MoIr3Al2 (P4/mmm)

The starting structure is a calculated one from the Alexandria database (agm005786417).

Structure relaxed by r2SCAN in our DFT code. Also run on that structure: the hybrid HSE06 (our DFT code). Relaxed separately: PBEsol (our DFT code) and the machine-learned potential MACE-MPA-0.

Computing times, on virtual CPUs of a shared AMD EPYC server
Method | k-points | One run
r2SCAN (our DFT code) | 13×13×4 | 42 s on 1 CPU
r2SCAN (VASP) | 13×13×4 | not given
PBEsol (our DFT code) | 13×13×4 | 27 s on 1 CPU
r2SCAN+SOC (our DFT code) | 13×13×4 | 87 s on 1 CPU
HSE06 (our DFT code) | 12×12×4 | 39 s on 6 CPUs
MACE-MPA-0 | n/a | under 1 s on 1 CPU
One run is the wall time to compute the 6-atom cell from scratch, at fixed geometry with those k-points, plus any analysis of its bands, orbitals and charges, which differs between methods.

HSE06 tends to make a metal's bands too wide and its moments too large, so a GGA is often nearer to measurement. The density of states is a broadened average over interpolated bands, and can be 20% or more from the value at the Fermi level itself.

data_MoIr3Al2
_symmetry_space_group_name_H-M 'P4/mmm'
_symmetry_Int_Tables_number 123
_cell_length_a 2.878
_cell_length_b 2.878
_cell_length_c 10.027
_cell_angle_alpha 90
_cell_angle_beta 90
_cell_angle_gamma 90
loop_
_atom_site_label
_atom_site_fract_x
_atom_site_fract_y
_atom_site_fract_z
Al1 0 0 0.3436
Mo1 0 0 0
Ir1 0.5 0.5 0.5
Ir2 0.5 0.5 0.1871

Property | r2SCAN | HSE06 | PBEsol | MACE-MPA-0
Formation energy (eV/atom) | −0.782 | n/a | −0.705 | −0.709
Volume per atom (Å³) | 13.85 | n/a | 13.74 | 14.07
Bulk modulus (GPa) | n/a | n/a | 276 | 295
Density of states at E_F (states/eV per atom) | 0.25 | 0.15 | 0.31 | n/a
Shear modulus (GPa) | n/a | n/a | 156 | 148
Debye temperature from elasticity (K) | n/a | n/a | 451 | 442
Highest phonon at Γ (cm⁻¹) | n/a | n/a | 414 | 356

It has no band gap in r2SCAN, and the states at the Fermi level are mainly Mo d and Ir d. It has none in HSE06 either.

At 0 K, PBEsol finds no imaginary vibration at the zone centre.